Relaxed structures: Ta2W2S7Te

In Ta2W2S7Te, one Ta atom in 4 (4-fold site) was replaced by Sc, V or Nb. All runs used one cell of 24 atoms, in which the atoms and the lattice relaxed.

Sc substituting for Ta (4-fold site) in Ta2W2S7Te (P1), 1 in 4, relaxed in r2SCAN+D3(BJ):
24
Lattice="0.0001 6.4976 -0.0001 1.1616 -3.2487 -5.6632 -13.0296 -1.6247 0.0946" pbc="T T T"
Te -6.728 -3.261 -5.383
Te -6.728 0.011 -5.383
S -0.512 -1.623 -5.108
S -0.514 1.623 -5.109
Ta -2.22 -0.002 -4.458
Ta -2.22 3.25 -4.459
W -9.129 -3.271 -3.961
W -9.129 0.023 -3.961
S -10.842 1.624 -3.459
S -10.806 -1.624 -3.358
S -4.106 0 -2.84
S -7.841 1.624 -2.757
S -4.108 3.248 -2.841
S -7.863 -1.624 -2.713
S -1.128 0.001 -2.233
S -1.13 3.248 -2.235
W -2.807 1.625 -1.598
W -2.806 4.872 -1.602
Sc -9.821 1.624 -1.19
Ta -9.756 -1.624 -1.116
S -11.415 -0.038 -0.459
S -11.415 3.287 -0.459
S -4.697 1.624 -0.07
S -4.694 4.873 -0.071

Sc substituting for Ta (4-fold site) in Ta2W2S7Te (P1), 1 in 4, relaxed in rVV10 (doubtful: it relaxed to a cell whose proportions differ from the given one's by over 8%):
24
Lattice="0.0008 6.5925 -0.0007 1.1765 -3.2954 -5.7358 -13.117 -1.6498 0.1133" pbc="T T T"
Te -6.748 -3.306 -5.438
Te -6.747 0.014 -5.439
S -0.496 -1.648 -5.172
S -0.497 1.644 -5.173
Ta -2.228 -0.003 -4.513
Ta -2.228 3.295 -4.514
W -9.189 -3.321 -3.986
W -9.188 0.027 -3.987
S -10.931 1.65 -3.481
S -10.895 -1.646 -3.39
S -4.145 -0.002 -2.879
S -4.146 3.293 -2.88
S -7.878 1.65 -2.766
S -7.895 -1.647 -2.732
S -1.115 -0.002 -2.261
S -1.117 3.293 -2.263
W -2.822 1.647 -1.623
W -2.82 4.94 -1.625
Sc -9.895 1.649 -1.193
Ta -9.821 -1.647 -1.127
S -11.5 -0.037 -0.445
S -11.498 3.335 -0.446
S -4.738 1.646 -0.071
S -4.736 4.942 -0.073

V substituting for Ta (4-fold site) in Ta2W2S7Te (P1), 1 in 4, spin-polarized, relaxed in r2SCAN+D3(BJ):
24
Lattice="0.0002 6.4843 -0.0002 1.164 -3.242 -5.5627 -12.9504 -1.6216 0.1133" pbc="T T T"
Te -6.729 -3.206 -5.314
Te -6.73 -0.035 -5.312
S -0.503 -1.621 -4.995
S -0.498 1.621 -4.994
Ta -2.217 0.004 -4.378
Ta -2.218 3.238 -4.379
W -9.061 -3.248 -3.866
W -9.062 0.005 -3.865
S -10.759 -1.622 -3.307
S -10.735 1.621 -3.269
S -4.115 -0.001 -2.798
S -4.116 3.243 -2.798
S -7.76 -1.622 -2.651
S -7.801 1.621 -2.627
S -1.119 -0.003 -2.172
S -1.12 3.244 -2.174
W -2.805 1.621 -1.569
W -2.808 4.863 -1.563
Ta -9.665 -1.621 -1.111
V -9.657 1.621 -1.138
S -11.27 0.049 -0.484
S -11.27 3.193 -0.484
S -4.704 1.621 -0.073
S -4.713 4.863 -0.073

V substituting for Ta (4-fold site) in Ta2W2S7Te (P1), 1 in 4, spin-polarized, relaxed in rVV10 (doubtful: it relaxed to a cell whose proportions differ from the given one's by over 8%):
24
Lattice="0.0004 6.5593 -0.0003 1.1811 -3.2794 -5.6384 -13.0491 -1.6405 0.1343" pbc="T T T"
Te -6.747 -3.245 -5.36
Te -6.749 -0.032 -5.358
S -0.481 -1.641 -5.061
S -0.481 1.64 -5.061
Ta -2.224 0.001 -4.428
Ta -2.225 3.278 -4.428
W -9.136 -3.296 -3.893
W -9.136 0.015 -3.89
S -10.865 -1.641 -3.34
S -10.842 1.64 -3.28
S -4.155 0 -2.836
S -4.155 3.279 -2.836
S -7.824 -1.641 -2.668
S -7.844 1.64 -2.634
S -1.102 -0.001 -2.197
S -1.103 3.28 -2.198
W -2.82 1.639 -1.591
W -2.822 4.92 -1.59
V -9.723 1.638 -1.177
Ta -9.767 -1.639 -1.124
S -11.359 0.062 -0.479
S -11.357 3.217 -0.479
S -4.745 1.64 -0.073
S -4.75 4.919 -0.072

Nb substituting for Ta (4-fold site) in Ta2W2S7Te (P1), 1 in 4, relaxed in r2SCAN+D3(BJ):
24
Lattice="0 6.473 0.0001 1.1637 -3.2365 -5.5969 -13.005 -1.6183 0.102" pbc="T T T"
Te -6.722 -3.238 -5.321
Te -6.722 0.002 -5.321
S -0.512 -1.619 -5.027
S -0.512 1.618 -5.027
Ta -2.227 0 -4.395
Ta -2.227 3.236 -4.395
W -9.108 -3.246 -3.9
W -9.108 0.01 -3.9
S -10.817 1.618 -3.353
S -10.815 -1.618 -3.341
S -4.122 0 -2.806
S -4.122 3.236 -2.806
S -7.819 -1.618 -2.687
S -7.794 1.618 -2.698
S -1.127 0 -2.185
S -1.126 3.236 -2.185
W -2.814 1.618 -1.573
W -2.814 4.854 -1.572
Ta -9.728 -1.618 -1.169
Nb -9.698 1.619 -1.182
S -11.368 0.001 -0.482
S -11.368 3.236 -0.482
S -4.712 1.618 -0.066
S -4.711 4.855 -0.066

Nb substituting for Ta (4-fold site) in Ta2W2S7Te (P1), 1 in 4, relaxed in rVV10 (doubtful: it relaxed to a cell whose proportions differ from the given one's by over 8%):
24
Lattice="0.0002 6.5669 0.0001 1.1798 -3.2835 -5.67 -13.1124 -1.6421 0.1185" pbc="T T T"
Te -6.753 -3.284 -5.378
Te -6.753 0.002 -5.378
S -0.5 -1.643 -5.092
S -0.5 1.641 -5.092
Ta -2.24 -0.001 -4.449
Ta -2.239 3.282 -4.449
W -9.18 -3.293 -3.936
W -9.18 0.011 -3.936
S -10.916 -1.641 -3.371
S -10.917 1.642 -3.38
S -4.165 -0.001 -2.845
S -4.165 3.283 -2.844
S -7.872 -1.641 -2.704
S -7.846 1.642 -2.715
S -1.119 -0.001 -2.213
S -1.118 3.282 -2.213
W -2.834 1.641 -1.597
W -2.833 4.924 -1.596
Ta -9.812 -1.641 -1.166
Nb -9.78 1.642 -1.181
S -11.475 0.002 -0.474
S -11.475 3.282 -0.474
S -4.759 1.641 -0.067
S -4.758 4.924 -0.068
